Relaxed structures: Al5N2PAs2

The P and As atoms of Al5N2PAs2 were arranged in different patterns on the sites that they share. All patterns used one cell of 20 atoms with 6 of these sites, and the atoms and the lattice relaxed.

Al5N2PAs2 (R3m), R3m order with 20% unlike pairs, relaxed in r2SCAN (VASP):
{"group": "R3m", "cell": {"a": 3.614, "c": 44.986}, "sites": [["Al", "3a", 0, 0, 0.2133], ["Al", "3a", 0, 0, 0.3966], ["Al", "3a", 0, 0, 0.6001], ["Al", "3a", 0, 0, 0.8069], ["Al", "3a", 0, 0, 0.9865], ["As", "3a", 0, 0, 0.0402], ["As", "3a", 0, 0, 0.4504], ["N", "3a", 0, 0, 0.2553], ["N", "3a", 0, 0, 0.6417], ["P", "3a", 0, 0, 0.8589]]}

Al5N2PAs2 (R3m), R3m order with 20% unlike pairs, relaxed in PBEsol (VASP):
{"group": "R3m", "cell": {"a": 3.6, "c": 45.26}, "sites": [["Al", "3a", 0, 0, 0.2138], ["Al", "3a", 0, 0, 0.3967], ["Al", "3a", 0, 0, 0.6], ["Al", "3a", 0, 0, 0.8075], ["Al", "3a", 0, 0, 0.9857], ["As", "3a", 0, 0, 0.0396], ["As", "3a", 0, 0, 0.4502], ["N", "3a", 0, 0, 0.2556], ["N", "3a", 0, 0, 0.6417], ["P", "3a", 0, 0, 0.8591]]}

Al5N2PAs2 (R3m), R3m order with 40% unlike pairs, relaxed in r2SCAN (VASP):
{"group": "R3m", "cell": {"a": 3.615, "c": 44.956}, "sites": [["Al", "3a", 0, 0, 0.0127], ["Al", "3a", 0, 0, 0.1965], ["Al", "3a", 0, 0, 0.3991], ["Al", "3a", 0, 0, 0.6026], ["Al", "3a", 0, 0, 0.7858], ["As", "3a", 0, 0, 0.1427], ["As", "3a", 0, 0, 0.9589], ["N", "3a", 0, 0, 0.3574], ["N", "3a", 0, 0, 0.7439], ["P", "3a", 0, 0, 0.5504]]}

Al5N2PAs2 (R3m), R3m order with 40% unlike pairs, relaxed in PBEsol (VASP):
{"group": "R3m", "cell": {"a": 3.601, "c": 45.253}, "sites": [["Al", "3a", 0, 0, 0.0133], ["Al", "3a", 0, 0, 0.1964], ["Al", "3a", 0, 0, 0.3991], ["Al", "3a", 0, 0, 0.6024], ["Al", "3a", 0, 0, 0.7851], ["As", "3a", 0, 0, 0.1428], ["As", "3a", 0, 0, 0.9595], ["N", "3a", 0, 0, 0.3575], ["N", "3a", 0, 0, 0.7434], ["P", "3a", 0, 0, 0.5505]]}

Al5N2PAs2 (R3m), R3m order with 30% unlike pairs, relaxed in r2SCAN (VASP):
{"group": "R3m", "cell": {"a": 3.615, "c": 89.916}, "sites": [["Al", "3a", 0, 0, 0.1073], ["Al", "3a", 0, 0, 0.1968], ["Al", "3a", 0, 0, 0.3007], ["Al", "3a", 0, 0, 0.4019], ["Al", "3a", 0, 0, 0.4938], ["Al", "3a", 0, 0, 0.6073], ["Al", "3a", 0, 0, 0.6989], ["Al", "3a", 0, 0, 0.8006], ["Al", "3a", 0, 0, 0.902], ["Al", "3a", 0, 0, 0.9939], ["As", "3a", 0, 0, 0.0207], ["As", "3a", 0, 0, 0.2238], ["As", "3a", 0, 0, 0.4289], ["As", "3a", 0, 0, 0.9288], ["N", "3a", 0, 0, 0.1283], ["N", "3a", 0, 0, 0.3215], ["N", "3a", 0, 0, 0.6283], ["N", "3a", 0, 0, 0.8215], ["P", "3a", 0, 0, 0.5199], ["P", "3a", 0, 0, 0.725]]}

Al5N2PAs2 (R3m), R3m order with 30% unlike pairs, relaxed in PBEsol (VASP):
{"group": "R3m", "cell": {"a": 3.602, "c": 90.497}, "sites": [["Al", "3a", 0, 0, 0.1077], ["Al", "3a", 0, 0, 0.1966], ["Al", "3a", 0, 0, 0.3007], ["Al", "3a", 0, 0, 0.402], ["Al", "3a", 0, 0, 0.4936], ["Al", "3a", 0, 0, 0.6077], ["Al", "3a", 0, 0, 0.699], ["Al", "3a", 0, 0, 0.8007], ["Al", "3a", 0, 0, 0.9021], ["Al", "3a", 0, 0, 0.9936], ["As", "3a", 0, 0, 0.0205], ["As", "3a", 0, 0, 0.2235], ["As", "3a", 0, 0, 0.4288], ["As", "3a", 0, 0, 0.9288], ["N", "3a", 0, 0, 0.1285], ["N", "3a", 0, 0, 0.3215], ["N", "3a", 0, 0, 0.6285], ["N", "3a", 0, 0, 0.8215], ["P", "3a", 0, 0, 0.5196], ["P", "3a", 0, 0, 0.725]]}

Al5N2PAs2 (R3m), R3m order with 10% unlike pairs, relaxed in r2SCAN (VASP):
{"group": "R3m", "cell": {"a": 3.615, "c": 89.922}, "sites": [["Al", "3a", 0, 0, 0.1063], ["Al", "3a", 0, 0, 0.1979], ["Al", "3a", 0, 0, 0.3017], ["Al", "3a", 0, 0, 0.4009], ["Al", "3a", 0, 0, 0.4928], ["Al", "3a", 0, 0, 0.6083], ["Al", "3a", 0, 0, 0.6979], ["Al", "3a", 0, 0, 0.7996], ["Al", "3a", 0, 0, 0.903], ["Al", "3a", 0, 0, 0.9949], ["As", "3a", 0, 0, 0.2248], ["As", "3a", 0, 0, 0.4278], ["As", "3a", 0, 0, 0.5197], ["As", "3a", 0, 0, 0.9299], ["N", "3a", 0, 0, 0.1272], ["N", "3a", 0, 0, 0.3225], ["N", "3a", 0, 0, 0.6293], ["N", "3a", 0, 0, 0.8204], ["P", "3a", 0, 0, 0.021], ["P", "3a", 0, 0, 0.724]]}

Al5N2PAs2 (R3m), R3m order with 10% unlike pairs, relaxed in PBEsol (VASP):
{"group": "R3m", "cell": {"a": 3.603, "c": 90.496}, "sites": [["Al", "3a", 0, 0, 0.0052], ["Al", "3a", 0, 0, 0.0967], ["Al", "3a", 0, 0, 0.2005], ["Al", "3a", 0, 0, 0.3022], ["Al", "3a", 0, 0, 0.3912], ["Al", "3a", 0, 0, 0.5076], ["Al", "3a", 0, 0, 0.5992], ["Al", "3a", 0, 0, 0.6981], ["Al", "3a", 0, 0, 0.8021], ["Al", "3a", 0, 0, 0.8935], ["As", "3a", 0, 0, 0.0701], ["As", "3a", 0, 0, 0.4806], ["As", "3a", 0, 0, 0.5723], ["As", "3a", 0, 0, 0.7753], ["N", "3a", 0, 0, 0.1796], ["N", "3a", 0, 0, 0.3704], ["N", "3a", 0, 0, 0.6774], ["N", "3a", 0, 0, 0.8726], ["P", "3a", 0, 0, 0.2762], ["P", "3a", 0, 0, 0.9792]]}
